Relaxed structures: Pb3Te2Br2

In Pb3Te2Br2, a fraction x of the Te atoms was replaced by Se. Every composition used one cell of 14 atoms with 4 of these sites, and the atoms and the lattice relaxed.

Pb3Te2Br2 (P-1), relaxed in r2SCAN (VASP):
{"group": "P-1", "cell": {"a": 4.58, "b": 7.92, "c": 7.956, "alpha": 76.7, "beta": 90.0, "gamma": 73.21}, "sites": [["Br", "2i", 0.1364, 0.7271, 0.3504], ["Pb", "1a", 0, 0, 0], ["Pb", "2i", 0.2459, 0.5082, 0.7684], ["Te", "2i", 0.3798, 0.2403, 0.132]]}

Pb3Te2Br2 (P-1), relaxed in PBEsol (GPAW):
{"group": "P-1", "cell": {"a": 4.504, "b": 7.785, "c": 7.79, "alpha": 76.86, "beta": 90.0, "gamma": 73.2}, "sites": [["Br", "2i", 0.1354, 0.7291, 0.3546], ["Pb", "1a", 0, 0, 0], ["Pb", "2i", 0.2473, 0.5053, 0.7682], ["Te", "2i", 0.3813, 0.2374, 0.1373]]}

Pb6Te3SeBr4 (P1), relaxed in PBEsol (GPAW):
14
Lattice="2.2267 7.3791 0.0384 -4.4518 -1.8104 7.559 4.4576 -1.8111 7.5622" pbc="T T T"
Pb 2.134 3.348 1.767
Br -0.03 1.288 2.749
Br 2.224 4.252 4.921
Pb 4.481 2.273 5.796
Pb -0.02 2.271 5.853
Te 2.232 0.204 6.536
Te -2.225 0.126 6.582
Pb 2.289 5.528 7.654
Pb 6.619 5.513 7.655
Se 4.47 3.467 8.422
Te -0.008 3.56 8.66
Pb 2.322 1.564 9.312
Br 0.026 -0.375 10.231
Br 2.246 2.475 12.461

Pb3TeSeBr2 (P-1), relaxed in PBEsol (GPAW):
{"group": "P-1", "cell": {"a": 7.623, "b": 8.812, "c": 8.907, "alpha": 60.76, "beta": 70.98, "gamma": 73.23}, "sites": [["Br", "2i", 0.253, 0.6111, 0.6366], ["Br", "2i", 0.276, 0.1077, 0.6498], ["Pb", "1a", 0, 0, 0], ["Pb", "1c", 0, 0.5, 0], ["Pb", "2i", 0.4878, 0.7533, 0.226], ["Pb", "2i", 0.4905, 0.2739, 0.235], ["Se", "2i", 0.2503, 0.6345, 0.1038], ["Te", "2i", 0.2397, 0.1216, 0.1413]]}

Pb6TeSe3Br4 (P1), relaxed in PBEsol (GPAW):
14
Lattice="2.1767 7.2152 0.0892 -4.3535 -1.7155 7.5855 4.3575 -1.7168 7.5875" pbc="T T T"
Br 0.023 1.313 2.677
Br 2.195 4.22 4.927
Pb 0.021 2.158 5.851
Pb 4.339 2.158 5.914
Se 2.176 0.283 6.798
Se -2.171 0.362 6.781
Pb -4.296 -1.667 7.525
Pb -0.061 -1.676 7.54
Se 0.012 3.499 8.41
Te 4.348 3.584 8.668
Pb 2.088 1.545 9.389
Pb -2.083 1.584 9.395
Br -0.028 -0.564 10.353
Br 2.171 2.466 12.517

Pb3Se2Br2 (P-1), relaxed in r2SCAN (VASP):
{"group": "P-1", "cell": {"a": 4.363, "b": 7.539, "c": 7.956, "alpha": 79.08, "beta": 89.99, "gamma": 73.19}, "sites": [["Br", "2i", 0.1281, 0.7438, 0.3543], ["Pb", "1a", 0, 0, 0], ["Pb", "2i", 0.2403, 0.5194, 0.7693], ["Se", "2i", 0.3704, 0.259, 0.0976]]}

Pb3Se2Br2 (P-1), relaxed in PBEsol (GPAW):
{"group": "P-1", "cell": {"a": 4.306, "b": 7.441, "c": 7.799, "alpha": 79.01, "beta": 89.99, "gamma": 73.2}, "sites": [["Br", "2i", 0.128, 0.7438, 0.3578], ["Pb", "1a", 0, 0, 0], ["Pb", "2i", 0.2411, 0.5179, 0.7682], ["Se", "2i", 0.3721, 0.2556, 0.1026]]}
